Crystal record: BiNb2Te3 (P-3m1)

BiNb2Te3 was derived from BiSb2Te3 (P-3m1) by replacing Sb by Nb.

Method
Structure relaxed by rev-vdW-DF2 in the program VASP. Also run on that structure: the hybrid HSE06+D3(BJ) (VASP).

Computing times, on virtual CPUs of a shared Intel Xeon server
Method | k-points | One run
rev-vdW-DF2 (VASP) | 8×8×1 | 3.8 min on 4 CPUs
SCAN+rVV10 (VASP) | 8×8×1 | 2.3 min on 8 CPUs
HSE06+D3(BJ) (VASP) | 10×10×1 | 25 min on 16 CPUs
One run is the wall time to compute the 12-atom cell from scratch, at fixed geometry with those k-points, plus any analysis of its bands, orbitals and charges, which differs between methods. HSE06+D3(BJ) (VASP) takes its exact exchange from every second k-point along each axis.

An atom moved by 1.1 Å as the cell relaxed, so its bonds may not be those that it was built with. The cell's proportions changed by 52% as it relaxed. A machine-learned potential finds that this structure, once disturbed, distorts and gains at least 70 meV per atom. HSE06+D3(BJ) tends to make a metal's bands too wide and its moments too large, so a GGA is often nearer to measurement. The density of states is a broadened average over interpolated bands, and can be 20% or more from the value at the Fermi level itself.

Properties
Formation energy (eV/atom): rev-vdW-DF2 gives 0.032
Volume per atom (Å³): rev-vdW-DF2 gives 25.14
Density of states within 0.4 eV of E_F (states/eV per atom): rev-vdW-DF2 gives 0.86, HSE06+D3(BJ) gives 0.64

It has no band gap in rev-vdW-DF2, and the states at the Fermi level are mainly Nb d and Te p. It has none in HSE06+D3(BJ) either. r2SCAN+D3(BJ) in the program GPAW has no result, as its relaxation didn't settle in 14 steps.

Stability
In rev-vdW-DF2 it is unstable against its elements.

Structure
data_BiNb2Te3
_symmetry_space_group_name_H-M 'P-3m1'
_symmetry_Int_Tables_number 164
_cell_length_a 3.473
_cell_length_b 3.473
_cell_length_c 28.875
_cell_angle_alpha 90
_cell_angle_beta 90
_cell_angle_gamma 120
loop_
_atom_site_label
_atom_site_fract_x
_atom_site_fract_y
_atom_site_fract_z
Nb1 0.3333 0.6667 0.3211
Nb2 0.6667 0.3333 0.4683
Te1 0 0 0.3915
Te2 0.3333 0.6667 0.0531
Te3 0.6667 0.3333 0.2543
Bi1 0 0 0.1464